Magnetic moments of Ca4VCr2O10 (Cm)

The starting structure is that of Sr4V3O10 (I4/mmm), with the V on one of its sites replaced by Cr, and Sr replaced by Ca.

Method
VASP relaxed the atoms and the lattice in PBE+U, with PBE PAW potentials (O, Ca_pv, V_pv, Cr_pv), a 520 eV cutoff, Gaussian smearing of 0.05 eV, U = 3.25 eV on V d, U = 3.7 eV on Cr d and 6×6×6 k-points along the computed cell's own vectors. r2SCAN was run once at that geometry, with no U, from the same starting spins. Its potential for Cr has the 3p shell in the core. The spins are collinear and spin–orbit coupling is left out, so no moment has an orbital part. An atom's moment is the part within a sphere round it, so the atoms' moments needn't add up to the cell's. In a test, such moments on V to Ni lay typically 0.2 to 0.4 μB from measured ordered moments. In a test, a search of spin orders like the one below ended with antiparallel spins for three in four known antiferromagnets, and with parallel ones for seven in eight ferromagnets.

Computing times, on virtual CPUs of a shared server
Method | k-points | Work | Runs | Total CPU time
PBE+U (VASP) | 6×6×6 | 1 cell of 17 atoms, relaxed | 22 | 47 h
r2SCAN (VASP) | 6×6×6 | 1 cell of 17 atoms, fixed geometry | 1 | 5.5 h
A total includes any relaxation, mostly from another method's geometry, and further runs for band edges, spin states, other properties or references, whose cells and meshes can differ.

The relaxed crystal lies within 0.1 Å of the higher symmetry Fmm2. In a test of crystals so near a higher symmetry, about one in twenty had stopped over 1 meV per atom short of its minimum. In a metal, r2SCAN tends to overstate moments. The PBE+U formation energy is against the pure elements, each relaxed by the same method but with no U on V or Cr. It includes the fitted corrections of Wang et al. (2021) that the Materials Project uses: −0.687 eV for each O, −1.700 eV for each V and −1.999 eV for each Cr. In a test on known compounds, such values lay typically 0.05 eV per atom from measured enthalpies, and over 0.18 in one case of ten. It doesn't show whether the crystal is stable against other compounds.

Structure
The crystal is monoclinic (Cm). Its 17-atom cell in POSCAR format:
Ca4VCr2O10
1.0
-0.016 -3.8334 0
-3.8265 -0.016 0
1.9052 -1.9087 -13.6734
O Ca V Cr
10 4 1 2
Direct
0.7854 0.2118 0.4285
0.2132 0.784 0.573
0.3654 0.1398 0.2775
0.8655 0.6403 0.2776
0.6422 0.863 0.724
0.1424 0.3634 0.7239
0.9549 0.0846 0.1343
0.0235 0.5121 0.0008
0.0884 0.9511 0.8673
0.5166 0.0165 0.0008
0.7123 0.3009 0.5915
0.3031 0.7101 0.41
0.552 0.3989 0.8467
0.3979 0.553 0.1548
0.9722 0.9693 0.0008
0.8591 0.1442 0.2874
0.1458 0.8575 0.7141

Spin moments in μB, in the same order of atoms:
PBE+U: 0.01 0.01 −0.04 −0.04 −0.04 −0.04 −0.01 0.00 −0.01 0.00 0.00 0.00 0.00 0.00 0.02 2.48 2.48
r2SCAN: 0.03 0.03 0.00 −0.01 0.00 −0.01 0.00 0.00 0.00 0.00 0.00 0.00 0.00 0.00 0.04 2.36 2.37

Results
Property | Method and value
Net spin moment of the 17-atom cell | PBE+U gives 5.00 μB, r2SCAN gives 5.00 μB
Formation energy | PBE+U gives −2.788 eV/atom
Volume | PBE+U gives 11.80 Å³ per atom

In PBE+U the state given has parallel spins, and no gap or one of under 0.1 eV. Its spins started with sizes of 3 μB on V and 4 μB on Cr. The crystal was first relaxed from a start with parallel spins, and one other pattern of signs was then tried at that geometry. The first state was taken further. The other had antiparallel spins that cancel, and lay 10 meV per atom of Cr above it. So small a difference leaves the true order open. While the symmetry was kept, the lowest of these states had partly filled d levels and no gap. So it was relaxed again with no symmetry, which lets the d orbitals fill otherwise. That lowered it by 14 meV per atom, and gave the structure and values here. The orders weren't compared again. Any distortions of under 0.02 Å were then averaged out. The crystal started in the space group I4/mmm and ended in Cm. That change may belong to this one state at 0 K, and need not be seen in a sample.